Computed properties of La2YFe3Si6 (C2/m)

La2YFe3Si6 was modelled from LaFeSi2 (R-3m) by replacing 33.3% of the La by Y in an ordered pattern.

Method
r2SCAN: meta-GGA DFT (our DFT code), gave the structure
HSE06: hybrid DFT (our DFT code), relaxed for itself
PBEsol: plane-wave DFT (our DFT code), relaxed for itself
PET-OMat-S: machine-learned potential, relaxed for itself

Computing times, on virtual CPUs of a shared AMD EPYC server
Method | k-points | One run
r2SCAN (our DFT code) | 6×6×6 | 1.8 min on 1 CPU
r2SCAN (VASP) | 6×6×6 | not given
PBEsol (our DFT code) | 6×6×6 | 61 s on 1 CPU
MS0 (VASP) | 6×6×6 | not given
r2SCAN+rVV10 (our DFT code) | 6×6×6 | 73 s on 1 CPU
HSE06 (our DFT code) | 6×6×6 | 63 s on 8 CPUs
PET-OMat-S | n/a | under 1 s on 1 CPU
One run is the wall time to compute the 12-atom cell from scratch, at fixed geometry with those k-points, plus any analysis of its bands, orbitals and charges, which differs between methods.

The properties listed below are for a state with no moment on Fe. HSE06 tends to make a metal's bands too wide and its moments too large, so a GGA is often nearer to measurement. The density of states is a broadened average over interpolated bands, and can be 20% or more from the value at the Fermi level itself.

Structure
{"space_group": "C2/m (No. 12)", "abc_angstrom": [6.779, 11.732, 5.741], "angles": [90, 113.14, 90], "sites": [["Si", "8j", 0.2954, 0.1651, 0.3909], ["Si", "4i", 0.2002, 0, 0.6095], ["Fe", "2d", 0, 0.5, 0.5], ["Fe", "4h", 0, 0.1667, 0.5], ["Y", "2a", 0, 0, 0], ["La", "4g", 0, 0.3333, 0]]}

Properties
Formation energy (eV/atom): r2SCAN gives −0.507, HSE06 gives −0.289, PBEsol gives −0.701, PET-OMat-S gives −0.622
Volume per atom (Å³): r2SCAN gives 17.50, HSE06 gives 17.20, PBEsol gives 17.10, PET-OMat-S gives 17.65
Bulk modulus (GPa): PBEsol gives 129, PET-OMat-S gives 107
Density of states within 0.4 eV of E_F (states/eV per atom): r2SCAN gives 0.70, HSE06 gives 0.55, PBEsol gives 0.74
Shear modulus (GPa): PBEsol gives 59, PET-OMat-S gives 52
Debye temperature from elasticity (K): PBEsol gives 416, PET-OMat-S gives 391

It has no band gap in r2SCAN. It has none in HSE06 either.

Stability
At 0 K, r2SCAN finds no imaginary vibration at the zone centre. Its r2SCAN energy of mixing from LaFeSi2 and YFeSi2 in the R-3m structure is +14 meV/atom.